Relaxed structures: W

In pure W, one W atom in 32 (12-fold site) was replaced by V, Mn or Ta. All runs used one cell of 32 atoms, in which the atoms and the lattice relaxed.

W (Pm-3n), relaxed in vdW-DF3-opt2 (Quantum ESPRESSO):
{"group": "Pm-3n", "cell": {"a": 5.056}, "sites": [["W", "2a", 0, 0, 0], ["W", "6d", 0, 0.25, 0.5]]}

V substituting for W (12-fold site) in W (Pm-3n), 1 in 32, relaxed in PBEsol (our DFT code):
{"group": "Im-3", "cell": {"a": 10.047}, "sites": [["V", "2a", 0, 0, 0], ["W", "6b", 0, 0, 0.5], ["W", "8c", 0.25, 0.25, 0.25], ["W", "24g", 0, 0.1245, 0.2477], ["W", "24g", 0, 0.375, 0.2499]]}

Mn substituting for W (12-fold site) in W (Pm-3n), 1 in 32, spin-polarized, relaxed in PBEsol (our DFT code):
{"group": "Im-3", "cell": {"a": 10.032}, "sites": [["Mn", "2a", 0, 0, 0], ["W", "6b", 0, 0, 0.5], ["W", "8c", 0.25, 0.25, 0.25], ["W", "24g", 0, 0.1245, 0.2462], ["W", "24g", 0, 0.3751, 0.2501]]}

Ta substituting for W (12-fold site) in W (Pm-3n), 1 in 32, relaxed in PBEsol (our DFT code):
{"group": "Im-3", "cell": {"a": 10.078}, "sites": [["Ta", "2a", 0, 0, 0], ["W", "6b", 0, 0, 0.5], ["W", "8c", 0.25, 0.25, 0.25], ["W", "24g", 0, 0.1252, 0.2516], ["W", "24g", 0, 0.3751, 0.2501]]}

Ta substituting for W (12-fold site) in W (Pm-3n), 1 in 32, relaxed in vdW-DF3-opt2 (Quantum ESPRESSO):
{"group": "Im-3", "cell": {"a": 10.123}, "sites": [["Ta", "2a", 0, 0, 0], ["W", "6b", 0, 0, 0.5], ["W", "8c", 0.25, 0.25, 0.25], ["W", "24g", 0, 0.1252, 0.2516], ["W", "24g", 0, 0.3751, 0.2501]]}
